Relaxed structures: MgNi4O8

One point defect at a time was put into MgNi4O8: Ni vacancy (site 2 of 2); O interstitial. The perfect cell has 26 atoms. Its lattice was held, and the atoms relaxed.

A neutral Ni vacancy (site 2 of 2) in MgNi4O8 (R-3m), 26-atom cell, spin-polarized, relaxed in r2SCAN (VASP):
{"group": "R-3m", "cell": {"a": 5.651, "c": 29.129}, "sites": [["Mg", "6c", 0, 0, 0.2495], ["Ni", "3b", 0, 0, 0.5], ["Ni", "9d", 0, 0.5, 0.5], ["Ni", "9e", 0, 0.5, 0], ["O", "6c", 0, 0, 0.1342], ["O", "6c", 0, 0, 0.3662], ["O", "18h", 0.0219, 0.5109, 0.8674], ["O", "18h", 0.0355, 0.5177, 0.3681]]}

A neutral Ni vacancy (site 2 of 2) in MgNi4O8 (R-3m), 26-atom cell, spin-polarized, relaxed in PBEsol (VASP):
{"group": "R-3m", "cell": {"a": 5.647, "c": 29.17}, "sites": [["Mg", "6c", 0, 0, 0.2505], ["Ni", "3b", 0, 0, 0.5], ["Ni", "9d", 0, 0.5, 0.5], ["Ni", "9e", 0, 0.5, 0], ["O", "6c", 0, 0, 0.1345], ["O", "6c", 0, 0, 0.3657], ["O", "18h", 0.0188, 0.5094, 0.8669], ["O", "18h", 0.0337, 0.5168, 0.3679]]}

A neutral O interstitial in MgNi4O8 (R-3m), 26-atom cell, spin-polarized, relaxed in r2SCAN (VASP):
27
Lattice="-5.6509 0 0 -2.8254 -4.8938 0 -2.8254 -1.6313 9.7098" pbc="T T T"
O -5.681 -3.241 0.894
O -2.856 -3.112 0.933
O -4.157 -0.858 0.933
O -1.554 -0.858 0.933
Mg -2.856 -1.61 2.42
O -8.506 -4.872 2.668
O -5.681 -4.999 3.907
O -7.203 -2.363 3.907
O -4.159 -2.363 3.907
O -8.506 -4.873 3.972
Ni -7.065 -5.706 4.934
Ni -4.297 -5.706 4.934
Ni -5.681 -3.242 4.899
Ni -2.856 -3.208 4.933
O -7.186 -4.11 5.903
O -4.176 -4.11 5.903
O -2.856 -1.61 5.925
O -5.681 -1.504 5.903
Mg -8.506 -4.872 7.283
O -9.829 -5.636 8.657
O -7.184 -5.636 8.657
O -8.506 -3.345 8.657
O -5.681 -3.241 8.697
Ni -8.506 -6.507 9.649
Ni -5.681 -6.503 9.642
Ni -7.091 -4.054 9.649
Ni -4.271 -4.054 9.649

A neutral O interstitial in MgNi4O8 (R-3m), 26-atom cell, spin-polarized, relaxed in PBEsol (VASP):
27
Lattice="-5.6468 0 0 -2.8234 -4.8902 0 -2.8234 -1.6301 9.7233" pbc="T T T"
O -5.677 -3.239 0.886
O -2.853 -3.123 0.926
O -4.165 -0.852 0.926
O -1.542 -0.852 0.926
Mg -2.853 -1.609 2.427
O -8.5 -4.868 2.657
O -5.677 -4.98 3.926
O -7.185 -2.367 3.926
O -4.168 -2.367 3.926
O -8.5 -4.869 3.96
Ni -7.054 -5.704 4.944
Ni -4.3 -5.704 4.944
Ni -5.677 -3.238 4.902
Ni -2.853 -3.198 4.944
O -7.167 -4.099 5.893
O -4.187 -4.099 5.893
O -5.677 -1.518 5.893
O -2.853 -1.608 5.969
Mg -8.5 -4.869 7.287
O -9.833 -5.639 8.679
O -7.167 -5.639 8.679
O -8.5 -3.33 8.679
O -5.677 -3.239 8.72
Ni -8.5 -6.502 9.663
Ni -5.677 -6.499 9.656
Ni -7.086 -4.053 9.663
Ni -4.268 -4.053 9.663
